Relaxed structures: Zr6AgGa

In Zr6AgGa, every Ag atom was replaced by Cu, Cd or Au. Each began in the structure of Zr6AgGa, and the atoms and the lattice relaxed within its symmetry.

Zr6AgGa (Pm-3), relaxed in TM (VASP):
{"group": "Pm-3", "cell": {"a": 5.487}, "sites": [["Ag", "1a", 0, 0, 0], ["Ga", "1b", 0.5, 0.5, 0.5], ["Zr", "6f", 0, 0.5, 0.2503]]}

Zr6AgGa (Pm-3), relaxed in rSCAN (GPAW):
{"group": "Pm-3", "cell": {"a": 5.504}, "sites": [["Ag", "1a", 0, 0, 0], ["Ga", "1b", 0.5, 0.5, 0.5], ["Zr", "6f", 0, 0.5, 0.2502]]}

Zr6AgGa (Pm-3), relaxed in BLYP (SIESTA):
{"group": "Pm-3", "cell": {"a": 5.609}, "sites": [["Ag", "1a", 0, 0, 0], ["Ga", "1b", 0.5, 0.5, 0.5], ["Zr", "6f", 0, 0.5, 0.2507]]}

Zr6CuGa (Pm-3), relaxed in PBEsol (our DFT code):
{"group": "Pm-3", "cell": {"a": 5.394}, "sites": [["Cu", "1a", 0, 0, 0], ["Ga", "1b", 0.5, 0.5, 0.5], ["Zr", "6f", 0, 0.5, 0.2479]]}

Zr6CuGa (Pm-3), relaxed in TM (VASP):
{"group": "Pm-3", "cell": {"a": 5.431}, "sites": [["Cu", "1a", 0, 0, 0], ["Ga", "1b", 0.5, 0.5, 0.5], ["Zr", "6f", 0, 0.5, 0.2479]]}

Zr6CuGa (Pm-3), relaxed in rSCAN (GPAW):
{"group": "Pm-3", "cell": {"a": 5.449}, "sites": [["Cu", "1a", 0, 0, 0], ["Ga", "1b", 0.5, 0.5, 0.5], ["Zr", "6f", 0, 0.5, 0.2477]]}

Zr6CdGa (Pm-3), relaxed in PBEsol (our DFT code):
{"group": "Pm-3", "cell": {"a": 5.485}, "sites": [["Cd", "1a", 0, 0, 0], ["Ga", "1b", 0.5, 0.5, 0.5], ["Zr", "6f", 0, 0.5, 0.252]]}

Zr6CdGa (Pm-3), relaxed in TM (VASP):
{"group": "Pm-3", "cell": {"a": 5.524}, "sites": [["Cd", "1a", 0, 0, 0], ["Ga", "1b", 0.5, 0.5, 0.5], ["Zr", "6f", 0, 0.5, 0.2519]]}

Zr6CdGa (Pm-3), relaxed in rSCAN (GPAW):
{"group": "Pm-3", "cell": {"a": 5.541}, "sites": [["Cd", "1a", 0, 0, 0], ["Ga", "1b", 0.5, 0.5, 0.5], ["Zr", "6f", 0, 0.5, 0.2519]]}

Zr6AuGa (Pm-3), relaxed in TM (VASP):
{"group": "Pm-3", "cell": {"a": 5.469}, "sites": [["Au", "1a", 0, 0, 0], ["Ga", "1b", 0.5, 0.5, 0.5], ["Zr", "6f", 0, 0.5, 0.249]]}

Zr6AuGa (Pm-3), relaxed in rSCAN (GPAW):
{"group": "Pm-3", "cell": {"a": 5.487}, "sites": [["Au", "1a", 0, 0, 0], ["Ga", "1b", 0.5, 0.5, 0.5], ["Zr", "6f", 0, 0.5, 0.2487]]}

Zr6AuGa (Pm-3), relaxed in BLYP (SIESTA):
{"group": "Pm-3", "cell": {"a": 5.587}, "sites": [["Au", "1a", 0, 0, 0], ["Ga", "1b", 0.5, 0.5, 0.5], ["Zr", "6f", 0, 0.5, 0.2494]]}
